Relaxed structures: PdPTe

A uniaxial stress strained PdPTe along [100]. Positive strain is tensile. Indices refer to the conventional cell of the ordered crystal (Cm). The atoms and the rest of the lattice relaxed, so that the only stress is the imposed one.

PdPTe (Cm), -2% uniaxial strain along [100], relaxed in LDA (VASP):
{"group": "Cm", "cell": {"a": 6.769, "b": 3.665, "c": 4.638, "beta": 93.54}, "sites": [["P", "2a", 0.1964, 0.5, 0.2604], ["Pd", "2a", 0.0017, 0, 0.0361], ["Te", "2a", 0.302, 0, 0.7035]]}

PdPTe (Cm), -1% uniaxial strain along [100], relaxed in LDA (VASP):
{"group": "Cm", "cell": {"a": 6.838, "b": 3.646, "c": 4.622, "beta": 93.6}, "sites": [["P", "2a", 0.1987, 0.5, 0.26], ["Pd", "2a", 0.0017, 0, 0.0362], ["Te", "2a", 0.2995, 0, 0.7037]]}

PdPTe (Cm), +1% uniaxial strain along [100], relaxed in LDA (VASP):
{"group": "Cm", "cell": {"a": 6.976, "b": 3.617, "c": 4.585, "beta": 93.66}, "sites": [["P", "2a", 0.2024, 0.5, 0.2594], ["Pd", "2a", 0.0018, 0, 0.0365], ["Te", "2a", 0.2958, 0, 0.7042]]}

PdPTe (Cm), +2% uniaxial strain along [100], relaxed in LDA (VASP):
{"group": "Cm", "cell": {"a": 7.045, "b": 3.605, "c": 4.569, "beta": 93.66}, "sites": [["P", "2a", 0.2037, 0.5, 0.2587], ["Pd", "2a", 0.0018, 0, 0.0366], ["Te", "2a", 0.2944, 0, 0.7047]]}

PdPTe (Cm), +2% uniaxial strain along [100], other dimensions held, relaxed in LDA (VASP):
{"group": "Cm", "cell": {"a": 7.045, "b": 3.628, "c": 4.605, "beta": 93.72}, "sites": [["P", "2a", 0.2035, 0.5, 0.2572], ["Pd", "2a", 0.0018, 0, 0.0364], ["Te", "2a", 0.2947, 0, 0.7065]]}
